Relaxed structures: Cu3Pt

In Cu3Pt, one Cu atom in 24 was replaced by Ga, Rh or Au. All runs used one cell of 32 atoms, in which the atoms and the lattice relaxed.

Ga substituting for Cu in Cu3Pt (Pm-3m), 1 in 24, relaxed in PBE (VASP):
{"group": "P4/mmm", "cell": {"a": 7.429, "c": 7.552}, "sites": [["Cu", "1b", 0, 0, 0.5], ["Cu", "1c", 0.5, 0.5, 0], ["Cu", "1d", 0.5, 0.5, 0.5], ["Cu", "2e", 0, 0.5, 0.5], ["Cu", "2f", 0, 0.5, 0], ["Cu", "8s", 0, 0.2529, 0.2552], ["Cu", "8t", 0.2513, 0.5, 0.2488], ["Ga", "1a", 0, 0, 0], ["Pt", "4j", 0.2468, 0.2468, 0], ["Pt", "4k", 0.2516, 0.2516, 0.5]]}

Rh substituting for Cu in Cu3Pt (Pm-3m), 1 in 24, relaxed in PBE (VASP):
{"group": "P4/mmm", "cell": {"a": 7.5, "c": 7.417}, "sites": [["Cu", "1b", 0, 0, 0.5], ["Cu", "1c", 0.5, 0.5, 0], ["Cu", "1d", 0.5, 0.5, 0.5], ["Cu", "2e", 0, 0.5, 0.5], ["Cu", "2f", 0, 0.5, 0], ["Cu", "8s", 0, 0.2512, 0.2505], ["Cu", "8t", 0.2505, 0.5, 0.2509], ["Pt", "4j", 0.2537, 0.2537, 0], ["Pt", "4k", 0.2505, 0.2505, 0.5], ["Rh", "1a", 0, 0, 0]]}

Au substituting for Cu in Cu3Pt (Pm-3m), 1 in 24, relaxed in PBE (VASP):
{"group": "P4/mmm", "cell": {"a": 7.538, "c": 7.408}, "sites": [["Au", "1a", 0, 0, 0], ["Cu", "1b", 0, 0, 0.5], ["Cu", "1c", 0.5, 0.5, 0], ["Cu", "1d", 0.5, 0.5, 0.5], ["Cu", "2e", 0, 0.5, 0.5], ["Cu", "2f", 0, 0.5, 0], ["Cu", "8s", 0, 0.2564, 0.2515], ["Cu", "8t", 0.2509, 0.5, 0.2529], ["Pt", "4j", 0.2572, 0.2572, 0], ["Pt", "4k", 0.2495, 0.2495, 0.5]]}
